Relaxed structures: Ba3Hf2ZrO9

In Ba3Hf2ZrO9, every Zr atom was replaced by Ti or Pb. Each began in the structure of Ba3Hf2ZrO9, and the atoms and the lattice relaxed within its symmetry.

Ba3Hf2ZrO9 (P-3m1), relaxed in HSE06:
{"group": "P-3m1", "cell": {"a": 5.912, "c": 7.241}, "sites": [["Ba", "1a", 0, 0, 0], ["Ba", "2d", "1/3", "2/3", 0.3336], ["Hf", "2d", "1/3", "2/3", 0.834], ["O", "3e", 0, 0.5, 0], ["O", "6i", 0.1671, 0.3341, 0.6672], ["Zr", "1b", 0, 0, 0.5]]}

Ba3Hf2ZrO9 (P-3m1), relaxed in r2SCAN+rVV10:
{"group": "P-3m1", "cell": {"a": 5.903, "c": 7.23}, "sites": [["Ba", "1a", 0, 0, 0], ["Ba", "2d", "1/3", "2/3", 0.3335], ["Hf", "2d", "1/3", "2/3", 0.8344], ["O", "3e", 0, 0.5, 0], ["O", "6i", 0.1674, 0.3347, 0.6676], ["Zr", "1b", 0, 0, 0.5]]}

Ba3Hf2TiO9 (P-3m1), relaxed in HSE06:
{"group": "P-3m1", "cell": {"a": 5.806, "c": 7.116}, "sites": [["Ba", "1a", 0, 0, 0], ["Ba", "2d", "1/3", "2/3", 0.3366], ["Hf", "2d", "1/3", "2/3", 0.8281], ["O", "3e", 0, 0.5, 0], ["O", "6i", 0.1616, 0.3233, 0.6601], ["Ti", "1b", 0, 0, 0.5]]}

Ba3Hf2TiO9 (P-3m1), relaxed in r2SCAN:
{"group": "P-3m1", "cell": {"a": 5.816, "c": 7.129}, "sites": [["Ba", "1a", 0, 0, 0], ["Ba", "2d", "1/3", "2/3", 0.3365], ["Hf", "2d", "1/3", "2/3", 0.8285], ["O", "3e", 0, 0.5, 0], ["O", "6i", 0.162, 0.324, 0.6606], ["Ti", "1b", 0, 0, 0.5]]}

Ba3Hf2TiO9 (P-3m1), relaxed in r2SCAN+rVV10:
{"group": "P-3m1", "cell": {"a": 5.799, "c": 7.108}, "sites": [["Ba", "1a", 0, 0, 0], ["Ba", "2d", "1/3", "2/3", 0.3361], ["Hf", "2d", "1/3", "2/3", 0.8283], ["O", "3e", 0, 0.5, 0], ["O", "6i", 0.162, 0.3239, 0.6606], ["Ti", "1b", 0, 0, 0.5]]}

Ba3Hf2PbO9 (P-3m1), relaxed in PBEsol:
{"group": "P-3m1", "cell": {"a": 5.929, "c": 7.266}, "sites": [["Ba", "1a", 0, 0, 0], ["Ba", "2d", "1/3", "2/3", 0.3359], ["Hf", "2d", "1/3", "2/3", 0.8382], ["O", "3e", 0, 0.5, 0], ["O", "6i", 0.1704, 0.3408, 0.6722], ["Pb", "1b", 0, 0, 0.5]]}

Ba3Hf2PbO9 (P-3m1), relaxed in r2SCAN+rVV10:
{"group": "P-3m1", "cell": {"a": 5.934, "c": 7.272}, "sites": [["Ba", "1a", 0, 0, 0], ["Ba", "2d", "1/3", "2/3", 0.336], ["Hf", "2d", "1/3", "2/3", 0.8379], ["O", "3e", 0, 0.5, 0], ["O", "6i", 0.1701, 0.3402, 0.6717], ["Pb", "1b", 0, 0, 0.5]]}
